Crystal record: Zr10Al3As3 (P-62m)

Zr10Al3As3 was modelled from Zr10Al3Sb3 (P-62m) by replacing Sb by As.

We optimised the atoms and lattice with plane-wave PBE in VASP, keeping the symmetry. We then ran r2SCAN (VASP) on the result. For comparison we relaxed it with the machine-learned potential SevenNet-0.

Computing times, on virtual CPUs of a shared server
Method | k-points | One run
PBE (VASP) | 4×4×5 | 5 min on 1 CPU
r2SCAN (VASP) | 4×4×5 | 4.6 min on 4 CPUs
SevenNet-0 | n/a | under 1 s on 1 CPU
One run is the wall time to compute the 16-atom cell from scratch, at fixed geometry with those k-points, plus any analysis of its bands, orbitals and charges, which differs between methods.

The density of states is a broadened average over interpolated bands, and can be 20% or more from the value at the Fermi level itself.

Formation energy (eV/atom): PBE gives −0.711, SevenNet-0 gives −0.708
Volume per atom (Å³): PBE gives 20.24, SevenNet-0 gives 20.50
Bulk modulus (GPa): SevenNet-0 gives 104
Density of states within 0.4 eV of E_F (states/eV per atom): PBE gives 0.60, r2SCAN gives 0.52

It has no band gap in PBE, and the states at the Fermi level are mainly Zr d.

At 0 K, SevenNet-0 finds no imaginary vibration in a supercell of 32 atoms.

{"space_group": "P-62m (No. 189)", "abc_angstrom": [8.152, 8.152, 5.626], "angles": [90, 90, 120], "sites": [["Al", "3g", 0, 0.6102, 0.5], ["Zr", "4h", 0.3333, 0.6667, 0.2512], ["Zr", "3g", 0, 0.2512, 0.5], ["Zr", "3f", 0, 0.7497, 0], ["As", "3f", 0, 0.3907, 0]]}